Relaxed structures: PbSnSSe

Biaxial strain was applied to PbSnSSe in the (0001) plane. Positive strain is tensile. The atoms and the rest of the lattice relaxed, so that the only stress is the imposed one.

PbSnSSe (R3m), -1% biaxial strain in the (0001) plane, relaxed in r2SCAN (VASP) (doubtful):
{"group": "R3m", "cell": {"a": 4.198, "c": 20.988}, "sites": [["Pb", "3a", 0, 0, 0.0524], ["S", "3a", 0, 0, 0.3026], ["Se", "3a", 0, 0, 0.8082], ["Sn", "3a", 0, 0, 0.5588]]}

PbSnSSe (R3m), -2% biaxial strain in the (0001) plane, relaxed in r2SCAN (VASP) (doubtful):
{"group": "R3m", "cell": {"a": 4.155, "c": 21.196}, "sites": [["Pb", "3a", 0, 0, 0.0526], ["S", "3a", 0, 0, 0.3024], ["Se", "3a", 0, 0, 0.8082], ["Sn", "3a", 0, 0, 0.5588]]}

PbSnSSe (R3m), -3% biaxial strain in the (0001) plane, relaxed in r2SCAN (VASP) (doubtful):
{"group": "R3m", "cell": {"a": 4.113, "c": 21.412}, "sites": [["Pb", "3a", 0, 0, 0.0364], ["S", "3a", 0, 0, 0.7863], ["Se", "3a", 0, 0, 0.2804], ["Sn", "3a", 0, 0, 0.5302]]}

PbSnSSe (R3m), -3% biaxial strain in the (0001) plane, relaxed in PBEsol (Quantum ESPRESSO):
{"group": "R3m", "cell": {"a": 4.059, "c": 21.174}, "sites": [["Pb", "3a", 0, 0, 0.0365], ["S", "3a", 0, 0, 0.7863], ["Se", "3a", 0, 0, 0.2804], ["Sn", "3a", 0, 0, 0.53]]}

PbSnSSe (R3m), -3% biaxial strain in the (0001) plane, relaxed in rSCAN (GPAW):
{"group": "R3m", "cell": {"a": 4.11, "c": 21.398}, "sites": [["Pb", "3a", 0, 0, 0.0524], ["S", "3a", 0, 0, 0.3027], ["Se", "3a", 0, 0, 0.8084], ["Sn", "3a", 0, 0, 0.5586]]}

PbSnSSe (R3m), -3% biaxial strain in the (0001) plane, other dimensions held, relaxed in r2SCAN (VASP) (doubtful):
{"group": "R3m", "cell": {"a": 4.113, "c": 20.777}, "sites": [["Pb", "3a", 0, 0, 0.0363], ["S", "3a", 0, 0, 0.7866], ["Se", "3a", 0, 0, 0.2804], ["Sn", "3a", 0, 0, 0.5299]]}

PbSnSSe (R3m), -3% biaxial strain in the (0001) plane, other dimensions held, relaxed in PBEsol (Quantum ESPRESSO):
{"group": "R3m", "cell": {"a": 4.059, "c": 20.5}, "sites": [["Pb", "3a", 0, 0, 0.0366], ["S", "3a", 0, 0, 0.7865], ["Se", "3a", 0, 0, 0.2803], ["Sn", "3a", 0, 0, 0.5297]]}
